ZrCr2N3 (P-3m1)

This crystal was modelled from ZrTi2N3 (P-3m1; itself made from TiN by substitution) by replacing Ti by Cr.

The geometry is from PBEsol (Quantum ESPRESSO, 45 Ry cutoff) under symmetry constraints. Values from the machine-learned potential PET-OMat-S follow a separate relaxation.

Computing times, on virtual CPUs of a shared server
Method | k-points | One run
PBEsol (Quantum ESPRESSO) | 14×14×5 | 2.3 min on 4 CPUs
PET-OMat-S | n/a | under 1 s on 1 CPU
One run is the wall time to compute the 6-atom cell from scratch, at fixed geometry with those k-points, plus any analysis of its bands, orbitals and charges, which differs between methods.

The density of states is a broadened average over interpolated bands, and can be 20% or more from the value at the Fermi level itself. The spins were started parallel, and another order may lie lower.

Property | PBEsol | PET-OMat-S
Formation energy (eV/atom) | −0.960 | −0.850
Spin moment per atom (μB) | 0.81 | n/a
Volume per atom (Å³) | 9.62 | 9.94
Bulk modulus (GPa) | n/a | 182
Density of states at E_F (states/eV per atom) | 0.38 | n/a

It has no band gap in PBEsol, and the states at the Fermi level are mainly Cr d.

At 0 K, PET-OMat-S finds no imaginary vibration in a supercell of 24 atoms.

The crystal is trigonal (P-3m1). Its primitive cell in extended XYZ format, in Å:
6
Lattice="3.0653 0 0 -1.5327 2.6546 0 0 0 7.0939" pbc="T T T"
N 0 0 3.547
N 1.533 0.885 1.352
N 0 1.77 5.742
Cr 1.533 0.885 4.717
Cr 0 1.77 2.376
Zr 0 0 0